Crystal record: RbNaMg2P2 (P4mm)

RbNaMg2P2 was derived from KNaMg2P2 (P4mm) by replacing K by Rb.

Method
We optimised the atoms and lattice with plane-wave PBEsol in Quantum ESPRESSO, keeping the symmetry. We then ran the hybrid HSE06 (VASP) on the result.

Computing times, on virtual CPUs of a shared Intel Xeon server
Method | k-points | One run
PBEsol (Quantum ESPRESSO) | 6×6×4 | 2.7 min on 1 CPU
r2SCAN (VASP) | 6×6×4 | not given
CAM-B3LYP (VASP) | 3×3×2 | not given
HSE06 (VASP) | 3×3×2 | not given
One run is the wall time to compute the 6-atom cell from scratch, at fixed geometry with those k-points, plus any analysis of its bands, orbitals and charges, which differs between methods.

The formation energy's elemental references include orthorhombic P. A mobility here is the drift mobility that phonons alone allow, with no impurities, defects or alloy disorder; a Hall mobility can be 0.6 to 2 times that. It is from the Boltzmann equation at its own method's geometry, with bands fitted to a separate HSE06 run and spin–orbit coupling added. The phonons and couplings are PBEsol's, as the program for them takes no meta-GGA. The phonons are adjusted to match the speeds of sound and zone-centre vibrations of that method, and PBEsol's permittivity is lowered by a rule tuned to measured ones. In tests with r2SCAN the mobility was 0.7 to 1.2 times the highest measured one for the purest crystals (Si, Ge, GaAs and InP). Across 33 crystals this ratio was typically 1.3, as it was with PBEsol, and between 0.8 and 5 in four cases out of five. A change of under about 10% can be numerical.

Structure
The crystal is tetragonal (P4mm). Its primitive cell in extended XYZ format, in Å:
6
Lattice="4.3594 0 0 0 4.3594 0 0 0 7.7226" pbc="T T T"
Na 2.18 2.18 2.396
Mg 2.18 0 4.828
Mg 0 2.18 4.828
P 0 0 3.351
P 2.18 2.18 6.231
Rb 0 0 7.716

Stability
At 0 K, PBEsol finds no imaginary vibration at the zone centre.

Properties
Method | Band gap (eV) | Formation energy (eV/atom) | Volume per atom (Å³) | Electron mobility at 300 K (mean over directions), in cm²/(V s)
PBEsol | 1.23 | −0.602 | 24.46 | 155
HSE06 | 2.01 | n/a | n/a | n/a

In PBEsol the gap is indirect; the valence edge is mainly P p; the conduction edge is mainly Na s and P s. CAM-B3LYP typically makes a semiconductor's gap 2.5 eV too wide. The hybrid CAM-B3LYP in the program VASP disagrees on the band gap, giving 4.66 eV. The machine-learned potential PET-MAD-S 1.6+D3(BJ) disagrees on the formation energy, giving −0.764 eV/atom.